Computed properties of AuSnSb (F-43m)

AuSnSb was derived from CuSnSb (F-43m) by replacing Cu by Au.

Method
VASP relaxed the cell in r2SCAN, with PBE PAW potentials (Sn_d, Sb, Au), a 500 eV cutoff, Gaussian smearing of 0.1 eV. A copy was also relaxed with the hybrid HSE06 (VASP) and PBEsol (VASP).

Computing times, on virtual CPUs of a shared Intel Xeon server
Method | k-points | One run
r2SCAN (VASP) | 8×8×8 | not given
r2SCAN (GPAW) | 8×8×8 | 88 s on 2 CPUs
PBEsol (VASP) | 8×8×8 | not given
TASK (VASP) | 8×8×8 | not given
r2SCAN+D3(BJ) (GPAW) | 8×8×8 | 1.7 min on 2 CPUs
HSE06 (VASP) | 8×8×8 | not given
sX-LDA (VASP) | 8×8×8 | not given
RPA@r2SCAN (VASP) | n/a | not given
One run is the wall time to compute the 3-atom cell from scratch, at fixed geometry with those k-points, plus any analysis of its bands, orbitals and charges, which differs between methods. HSE06 (VASP) takes its exact exchange from every second k-point along each axis. sX-LDA (VASP) takes its exact exchange from every second k-point along each axis. The RPA's time for a cell covers about twenty starts of its program, on the primitive cell and several k-meshes, which count as one run.

r2SCAN: This metal's shear constants change too much with the k-mesh or smearing to give. The Fermi velocity is from interpolated bands, which at times puts it 10 to 20% too low. HSE06 tends to make a metal's bands too wide and its moments too large, so a GGA is often nearer to measurement. The density of states is a broadened average over interpolated bands, and can be 20% or more from the value at the Fermi level itself.

Properties
Property | r2SCAN | HSE06 | PBEsol
Formation energy (eV/atom) | 0.029 | 0.001 | −0.072
Volume per atom (Å³) | 26.07 | 25.95 | 25.37
Bulk modulus (GPa) | 74 | n/a | 79
Density of states at E_F (states/eV per atom) | 0.30 | 0.24 | 0.32
Highest phonon at Γ (cm⁻¹) | n/a | n/a | 100
Mean Fermi velocity (10⁵ m/s) | 6.6 | 7.3 | 7.0

It has no band gap in r2SCAN. It has none in HSE06 or sX-LDA either. With 11×11×11 k-points in place of 8×8×8, r2SCAN gives a density of states at E_F of 0.36 states/eV per atom.

Stability
At 0 K, PBEsol finds no imaginary vibration at the zone centre, though the machine-learned potential PET-OMAD-S finds almost no stiffness against one strain. In r2SCAN it is unstable against its elements. The RPA's numerical error is about 5 meV per atom in a crystal with a clear gap and 15 in one without, or at times three times that, so it doesn't resolve smaller differences. In RPA@r2SCAN (VASP), at the r2SCAN geometry, this crystal's formation energy from the elements is 0.052 eV/atom.

Structure
The crystal is cubic (F-43m). Its primitive cell in extended XYZ format, in Å:
3
Lattice="0 3.3941 3.3941 3.3941 0 3.3941 3.3941 3.3941 0" pbc="T T T"
Au 0 0 0
Sn 5.091 5.091 5.091
Sb 1.697 1.697 1.697